Relaxed structures: Rb2GeSeTe

In Rb2GeSeTe, every Rb atom was replaced by Li, Na, Ag or Tl. Each began in the structure of Rb2GeSeTe, and the atoms and the lattice relaxed within its symmetry.

Rb2GeSeTe (P21/m), relaxed in r2SCAN:
{"group": "P2_1/m", "cell": {"a": 9.139, "b": 4.428, "c": 10.264, "beta": 102.16}, "sites": [["Ge", "2e", 0.4838, 0.25, 0.63], ["Rb", "2e", 0.1508, 0.75, 0.3963], ["Rb", "2e", 0.2888, 0.75, 0.9096], ["Se", "2e", 0.2301, 0.25, 0.657], ["Te", "2e", 0.3694, 0.25, 0.2078]]}

Li2GeSeTe (P21/m), relaxed in PBEsol (doubtful: two programs disagree under PBEsol):
{"group": "P2_1/m", "cell": {"a": 5.836, "b": 3.977, "c": 9.915, "beta": 103.42}, "sites": [["Ge", "2e", 0.3796, 0.75, 0.3056], ["Li", "2e", 0.18, 0.75, 0.5254], ["Li", "2e", 0.2194, 0.75, 0.8481], ["Se", "2e", 0.1798, 0.25, 0.6777], ["Te", "2e", 0.2581, 0.25, 0.1169]]}

Na2GeSeTe (P21/m), relaxed in PBEsol:
{"group": "P2_1/m", "cell": {"a": 8.278, "b": 4.072, "c": 8.714, "beta": 101.58}, "sites": [["Ge", "2e", 0.4984, 0.75, 0.3841], ["Na", "2e", 0.1383, 0.75, 0.4049], ["Na", "2e", 0.3047, 0.75, 0.8904], ["Se", "2e", 0.2201, 0.25, 0.6528], ["Te", "2e", 0.3325, 0.25, 0.1846]]}

Ag2GeSeTe (P21/m), relaxed in PBEsol:
{"group": "P2_1/m", "cell": {"a": 6.983, "b": 4.042, "c": 8.229, "beta": 98.96}, "sites": [["Ag", "2e", 0.0652, 0.25, 0.4001], ["Ag", "2e", 0.1177, 0.75, 0.9291], ["Ge", "2e", 0.4758, 0.75, 0.3839], ["Se", "2e", 0.208, 0.25, 0.7121], ["Te", "2e", 0.3052, 0.25, 0.161]]}

Tl2GeSeTe (P21/m), relaxed in PBEsol:
{"group": "P2_1/m", "cell": {"a": 8.588, "b": 4.206, "c": 8.803, "beta": 114.05}, "sites": [["Ge", "2e", 0.4982, 0.75, 0.3883], ["Se", "2e", 0.1976, 0.25, 0.5481], ["Te", "2e", 0.3709, 0.25, 0.1535], ["Tl", "2e", 0.093, 0.75, 0.2713], ["Tl", "2e", 0.2526, 0.75, 0.8227]]}
